Relaxed structures: Mg2PtPd

In Mg2PtPd, every Pd atom was replaced by Cu, Zn or Ag. Each began in the structure of Mg2PtPd, and the atoms and the lattice relaxed within its symmetry.

Mg2PtPd (I4/mmm), relaxed in PBEsol (our DFT code):
{"group": "I4/mmm", "cell": {"a": 4.229, "c": 6.888}, "sites": [["Mg", "4d", 0, 0.5, 0.25], ["Pd", "2a", 0, 0, 0], ["Pt", "2b", 0, 0, 0.5]]}

Mg2PtPd (I4/mmm), relaxed in WC (GPAW):
{"group": "I4/mmm", "cell": {"a": 4.245, "c": 6.894}, "sites": [["Mg", "4d", 0, 0.5, 0.25], ["Pd", "2a", 0, 0, 0], ["Pt", "2b", 0, 0, 0.5]]}

Mg2PtPd (I4/mmm), relaxed in SCAN+rVV10 (VASP):
{"group": "I4/mmm", "cell": {"a": 4.222, "c": 6.719}, "sites": [["Mg", "4d", 0, 0.5, 0.25], ["Pd", "2a", 0, 0, 0], ["Pt", "2b", 0, 0, 0.5]]}

Mg2PtCu (Fm-3m), relaxed in PBEsol (our DFT code):
{"group": "Fm-3m", "cell": {"a": 6.243}, "sites": [["Cu", "4a", 0, 0, 0], ["Mg", "8c", 0.25, 0.25, 0.25], ["Pt", "4b", 0, 0, 0.5]]}

Mg2PtCu (Fm-3m), relaxed in WC (GPAW):
{"group": "Fm-3m", "cell": {"a": 6.258}, "sites": [["Cu", "4a", 0, 0, 0], ["Mg", "8c", 0.25, 0.25, 0.25], ["Pt", "4b", 0, 0, 0.5]]}

Mg2PtCu (started in Fm-3m), relaxed in SCAN+rVV10 (VASP):
{"group": "I4/mmm", "cell": {"a": 4.369, "c": 6.191}, "sites": [["Cu", "2a", 0, 0, 0], ["Mg", "4d", 0, 0.5, 0.25], ["Pt", "2b", 0, 0, 0.5]]}

Mg2PtZn (Fm-3m), unstable to distortion according to a learned potential, relaxed in r2SCAN (our DFT code):
{"group": "Fm-3m", "cell": {"a": 6.36}, "sites": [["Mg", "8c", 0.25, 0.25, 0.25], ["Pt", "4b", 0, 0, 0.5], ["Zn", "4a", 0, 0, 0]]}

Mg2PtZn (Fm-3m), unstable to distortion according to a learned potential, relaxed in PBEsol (our DFT code):
{"group": "Fm-3m", "cell": {"a": 6.347}, "sites": [["Mg", "8c", 0.25, 0.25, 0.25], ["Pt", "4b", 0, 0, 0.5], ["Zn", "4a", 0, 0, 0]]}

Mg2PtZn (Fm-3m), unstable to distortion according to a learned potential, relaxed in WC (GPAW):
{"group": "Fm-3m", "cell": {"a": 6.361}, "sites": [["Mg", "8c", 0.25, 0.25, 0.25], ["Pt", "4b", 0, 0, 0.5], ["Zn", "4a", 0, 0, 0]]}

Mg2PtZn (Fm-3m), unstable to distortion according to a learned potential, relaxed in SCAN+rVV10 (VASP):
{"group": "Fm-3m", "cell": {"a": 6.275}, "sites": [["Mg", "8c", 0.25, 0.25, 0.25], ["Pt", "4b", 0, 0, 0.5], ["Zn", "4a", 0, 0, 0]]}

Mg2PtAg (Fm-3m), relaxed in WC (GPAW):
{"group": "Fm-3m", "cell": {"a": 6.415}, "sites": [["Ag", "4a", 0, 0, 0], ["Mg", "8c", 0.25, 0.25, 0.25], ["Pt", "4b", 0, 0, 0.5]]}

Mg2PtAg (Fm-3m), relaxed in SCAN+rVV10 (VASP):
{"group": "Fm-3m", "cell": {"a": 6.342}, "sites": [["Ag", "4a", 0, 0, 0], ["Mg", "8c", 0.25, 0.25, 0.25], ["Pt", "4b", 0, 0, 0.5]]}

Mg2PtCu (I4/mmm), held on the lattice of Mg2PtPd, relaxed in r2SCAN (our DFT code):
{"group": "I4/mmm", "cell": {"a": 4.281, "c": 6.783}, "sites": [["Cu", "2a", 0, 0, 0], ["Mg", "4d", 0, 0.5, 0.25], ["Pt", "2b", 0, 0, 0.5]]}

Mg2PtCu (I4/mmm), held on the lattice of Mg2PtPd, relaxed in PBEsol (our DFT code):
{"group": "I4/mmm", "cell": {"a": 4.229, "c": 6.888}, "sites": [["Cu", "2a", 0, 0, 0], ["Mg", "4d", 0, 0.5, 0.25], ["Pt", "2b", 0, 0, 0.5]]}

Mg2PtCu (I4/mmm), held on the lattice of Mg2PtPd, relaxed in WC (GPAW):
{"group": "I4/mmm", "cell": {"a": 4.245, "c": 6.894}, "sites": [["Cu", "2a", 0, 0, 0], ["Mg", "4d", 0, 0.5, 0.25], ["Pt", "2b", 0, 0, 0.5]]}

Mg2PtCu (I4/mmm), held on the lattice of Mg2PtPd, relaxed in SCAN+rVV10 (VASP):
{"group": "I4/mmm", "cell": {"a": 4.222, "c": 6.719}, "sites": [["Cu", "2a", 0, 0, 0], ["Mg", "4d", 0, 0.5, 0.25], ["Pt", "2b", 0, 0, 0.5]]}
